Crystal record: AgTl2TaO4 (Cm)

This crystal was derived from KTl2TaO4 (Cm) by replacing K by Ag.

The geometry is from HSE06 (our DFT code, 420 eV cutoff) under symmetry constraints. Single-point runs followed with TPSS (VASP). Values from r2SCAN (our DFT code) and the machine-learned potential SevenNet-l3i5 follow a separate relaxation.

Computing times, on virtual CPUs of a shared AMD EPYC server
Method | k-points | One run
HSE06 (our DFT code) | 5×5×5 | 1.7 min on 2 CPUs
r2SCAN (our DFT code) | 5×5×5 | 66 s on 1 CPU
TPSS (VASP) | 5×5×5 | not given
TPSSh (VASP) | 3×3×3 | not given
SevenNet-l3i5 | n/a | under 1 s on 1 CPU
One run is the wall time to compute the 8-atom cell from scratch, at fixed geometry with those k-points, plus any analysis of its bands, orbitals and charges, which differs between methods.

Spin-orbit coupling is left out of the properties listed below, though the crystal holds Tl.

data_AgTl2TaO4
_symmetry_space_group_name_H-M 'Cm'
_symmetry_Int_Tables_number 8
_cell_length_a 10.358
_cell_length_b 6.261
_cell_length_c 5.771
_cell_angle_alpha 90
_cell_angle_beta 122.33
_cell_angle_gamma 90
loop_
_atom_site_label
_atom_site_fract_x
_atom_site_fract_y
_atom_site_fract_z
O1 0.7557 0 0.95
O2 0.973 0 0.5719
O3 0.1693 0.2673 0.3151
Ag1 0.9988 0 0.9959
Ta1 0.7696 0 0.2838
Tl1 0.2479 0 0.7119
Tl2 0.5156 0 0.4859

Ta has 4 O at 1.85 to 1.86 Å; Tl has 3 O at 2.50 to 2.70 Å; Ag has 4 O at 2.32 to 2.42 Å.

At 0 K, HSE06 finds no imaginary vibration at the zone centre, though PBEsol in our DFT code finds a vibration that is very soft or unstable.

Property | HSE06 | r2SCAN | SevenNet-l3i5 | TPSS
Band gap (eV) | 3.47 | 2.60 | n/a | 2.46
Formation energy (eV/atom) | −1.507 | −1.630 | −1.485 | n/a
Volume per atom (Å³) | 19.77 | 18.87 | 20.12 | n/a
Bulk modulus (GPa) | n/a | n/a | 28 | n/a
Harmonic-mean electron mass (m_e) | n/a | 0.655 | n/a | n/a
Highest TO phonon at Γ (cm⁻¹) | 843 | 829 | 788 | n/a

In HSE06 the gap is indirect.